Crystal record: CrHfF7 (P21)

The starting structure is that of TmHfF7 (P21), with Tm replaced by Cr.

Method
VASP relaxed the atoms and the lattice in PBE+U, with PBE PAW potentials (F, Cr_pv, Hf_pv), a 520 eV cutoff, Gaussian smearing of 0.05 eV, U = 3.7 eV on Cr d and 4×4×3 k-points along the computed cell's own vectors. r2SCAN was run once at that geometry, with no U, from the same starting spins. Its potential for Cr has the 3p shell in the core. The spins are collinear and spin–orbit coupling is left out, so no moment has an orbital part. An atom's moment is the part within a sphere round it, so the atoms' moments needn't add up to the cell's. In a test, such moments on V to Ni lay typically 0.2 to 0.4 μB from measured ordered moments. In a test, a search of spin orders like the one below ended with antiparallel spins for three in four known antiferromagnets, and with parallel ones for seven in eight ferromagnets.

Computing times, on virtual CPUs of a shared Intel Xeon server
Method | k-points | Work | Runs | Total CPU time
PBE+U (VASP) | 4×4×3 | 1 cell of 18 atoms, relaxed | 5 | 89 min
r2SCAN (VASP) | 4×4×3 | 1 cell of 18 atoms, fixed geometry | 1 | 43 min
A total includes any relaxation, mostly from another method's geometry, and further runs for band edges, spin states, other properties or references, whose cells and meshes can differ.

The atoms moved far, or the cell changed much in shape, as it relaxed. So its bonds may not be those of the starting structure. The PBE+U formation energy is against the pure elements, each relaxed by the same method but with no U on Cr. It includes the fitted corrections of Wang et al. (2021) that the Materials Project uses: −0.462 eV for each F and −1.999 eV for each Cr. In a test on known compounds, such values lay typically 0.05 eV per atom from measured enthalpies, and over 0.18 in one case of ten. It doesn't show whether the crystal is stable against other compounds.

Structure
The crystal is monoclinic (P21). Its 18-atom cell in fractional coordinates:
a, b, c = 5.453, 5.353, 9.205 Å; α, β, γ = 90°, 97.37°, 90°
F 0.5799 0.6372 0.5069
F 0.4201 0.1372 0.4931
F 0.1013 0.0235 0.2571
F 0.8988 0.5235 0.7429
F 0.1179 0.5423 0.2814
F 0.8821 0.0423 0.7186
F 0.5705 0.5391 0.229
F 0.4295 0.0391 0.771
F 0.1728 0.7752 0.9713
F 0.8272 0.2752 0.0287
F 0.1261 0.7749 0.5291
F 0.8739 0.2749 0.4709
F 0.5901 0.0086 0.2583
F 0.4099 0.5086 0.7417
Cr 0.3384 0.828 0.3786
Cr 0.6616 0.328 0.6214
Hf 0.1689 0.7949 0.7653
Hf 0.8311 0.2949 0.2347

Spin moments in μB, in the same order of atoms:
PBE+U: 0.00 0.00 0.00 0.00 0.00 0.00 0.01 0.01 0.00 0.00 0.00 0.00 0.00 0.00 2.91 2.91 0.00 0.00
r2SCAN: 0.01 0.01 0.01 0.01 0.00 0.00 0.01 0.01 0.00 0.00 0.00 0.00 0.01 0.01 2.87 2.87 0.00 0.00

Results
Property | Method and value
Net spin moment of the 18-atom cell | PBE+U gives 6.00 μB, r2SCAN gives 6.00 μB
Formation energy | PBE+U gives −3.565 eV/atom
Volume | PBE+U gives 14.80 Å³ per atom

In PBE+U the state given has parallel spins, and a gap at the computed k-points. Its spins started with sizes of 4 μB on Cr. The crystal was first relaxed from a start with parallel spins, and one other pattern of signs was then tried at that geometry. The first state is the one given. The other had antiparallel spins that cancel, and lay 2 meV per atom of Cr above it. So small a difference leaves the true order open. The relaxation kept the symmetry of the atoms and their starting spins. Any distortions of under 0.02 Å were then averaged out.